Computed properties of Ti3Ir2Cu2Al (Pmm2)

Ti3Ir2Cu2Al was derived from Ti3Co2Cu2Al (Pmm2; itself made from TiCu by substitution) by replacing Co by Ir.

Method
PBEsol: plane-wave DFT (VASP), gave the structure
PET-OMat-S: machine-learned potential, relaxed for itself
r2SCAN: meta-GGA DFT (VASP), at the PBEsol geometry

Computing times, on virtual CPUs of a shared Intel Xeon server
Method | k-points | One run
PBEsol (VASP) | 8×8×6 | 2.7 min on 2 CPUs
r2SCAN (VASP) | 8×8×6 | 5.7 min on 4 CPUs
PET-OMat-S | n/a | under 1 s on 1 CPU
One run is the wall time to compute the 8-atom cell from scratch, at fixed geometry with those k-points, plus any analysis of its bands, orbitals and charges, which differs between methods.

A machine-learned potential finds that this structure, once disturbed, distorts and gains at least 113 meV per atom. The density of states is a broadened average over interpolated bands, and can be 20% or more from the value at the Fermi level itself.

Properties
Property | Method and value
Formation energy (eV/atom) | PBEsol gives −0.387, PET-OMat-S gives −0.408
Volume per atom (Å³) | PBEsol gives 14.35, PET-OMat-S gives 14.91
Density of states at E_F (states/eV per atom) | PBEsol gives 0.74, r2SCAN gives 0.66

It has no band gap in PBEsol.

Stability
At 0 K, PET-OMat-S finds it unstable, with imaginary vibration at the zone centre (down to 33i cm⁻¹).

Structure
The crystal is orthorhombic (Pmm2). Its primitive cell in extended XYZ format, in Å:
8
Lattice="4.3641 0 0 0 4.3038 0 0 0 6.1141" pbc="T T T"
Al 2.182 0 2.136
Ti 2.182 2.152 4.004
Ti 0 2.152 2.152
Ti 0 0 3.899
Ir 0 2.152 5.183
Ir 0 0 0.848
Cu 2.182 2.152 0.732
Cu 2.182 0 5.502